Relaxed structures: NaNiO2

Films of NaNiO2 were cut with (010) or (100) faces. Each has the bulk's composition, and bare surfaces. Indices refer to the conventional cell of the ordered crystal (Pmmn). The in-plane lattice was held at the bulk's, and all atoms relaxed.

The (100) surface of NaNiO2 (Pmmn), 11.2 Å film, spin-polarized, relaxed in r2SCAN:
32
Lattice="4.4777 0 0 0 6.2361 0 0 0 22.7596" pbc="T T F"
Na 0 5.462 6.358
O 2.239 2.563 6.506
Ni 0 2.36 6.587
O 2.239 5.182 6.602
Na 2.239 0.773 7.847
Ni 2.239 3.901 7.783
O 0 1.044 7.936
O 0 3.691 7.917
Ni 0 2.365 9.283
O 2.239 2.636 9.252
O 2.239 5.106 9.285
Na 0 5.479 9.285
Na 2.239 0.76 10.654
O 0 1.124 10.688
O 0 3.618 10.686
Ni 2.239 3.87 10.662
Ni 0 2.366 12.098
O 2.239 2.618 12.073
O 2.239 5.112 12.071
Na 0 5.476 12.106
Na 2.239 0.757 13.475
O 0 1.13 13.475
O 0 3.601 13.508
Ni 2.239 3.871 13.477
O 2.239 2.545 14.843
O 2.239 5.192 14.823
Na 0 5.463 14.913
Ni 0 2.335 14.977
O 0 1.054 16.158
Ni 2.239 3.876 16.172
O 0 3.673 16.253
Na 2.239 0.774 16.401

The (100) surface of NaNiO2 (Pmmn), 11.2 Å film, spin-polarized, relaxed in PBEsol (doubtful):
32
Lattice="4.5222 0 0 0 6.227 0 0 0 22.7596" pbc="T T F"
Na 0 5.366 6.261
O 2.261 2.605 6.503
Ni 0 2.355 6.637
O 2.261 5.154 6.618
Na 2.261 0.772 7.801
Ni 2.261 3.876 7.825
O 0 1.077 7.974
O 0 3.674 7.957
Ni 0 2.369 9.306
O 2.261 2.63 9.27
O 2.261 5.083 9.305
Na 0 5.473 9.271
Na 2.261 0.761 10.648
O 0 1.142 10.698
O 0 3.608 10.693
Ni 2.261 3.857 10.663
Ni 0 2.37 12.096
O 2.261 2.619 12.067
O 2.261 5.085 12.062
Na 0 5.466 12.112
Na 2.261 0.754 13.488
O 0 1.144 13.455
O 0 3.597 13.49
Ni 2.261 3.858 13.454
O 2.261 2.553 14.803
O 2.261 5.15 14.785
Ni 0 2.351 14.934
Na 0 5.455 14.959
O 0 1.073 16.142
Ni 2.261 3.872 16.123
O 0 3.622 16.257
Na 2.261 0.861 16.499

The (100) surface of NaNiO2 (Pmmn), 11.2 Å film, spin-polarized, relaxed in r2SCAN+rVV10:
32
Lattice="4.4513 0 0 0 6.2089 0 0 0 22.7596" pbc="T T F"
Na 0 5.44 6.354
O 2.226 2.548 6.51
Ni 0 2.348 6.589
O 2.226 5.16 6.604
Ni 2.226 3.884 7.791
Na 2.226 0.764 7.854
O 0 1.037 7.942
O 0 3.676 7.923
Ni 0 2.354 9.285
O 2.226 2.617 9.257
O 2.226 5.089 9.289
Na 0 5.457 9.288
Na 2.226 0.752 10.657
O 0 1.114 10.69
O 0 3.608 10.687
Ni 2.226 3.854 10.664
Ni 0 2.355 12.096
O 2.226 2.601 12.072
O 2.226 5.095 12.07
Na 0 5.457 12.103
Na 2.226 0.752 13.472
O 0 1.12 13.471
O 0 3.592 13.502
Ni 2.226 3.855 13.474
O 2.226 2.533 14.836
O 2.226 5.172 14.817
Na 0 5.444 14.905
Ni 0 2.325 14.969
O 0 1.049 16.156
O 0 3.661 16.25
Ni 2.226 3.861 16.171
Na 2.226 0.769 16.406
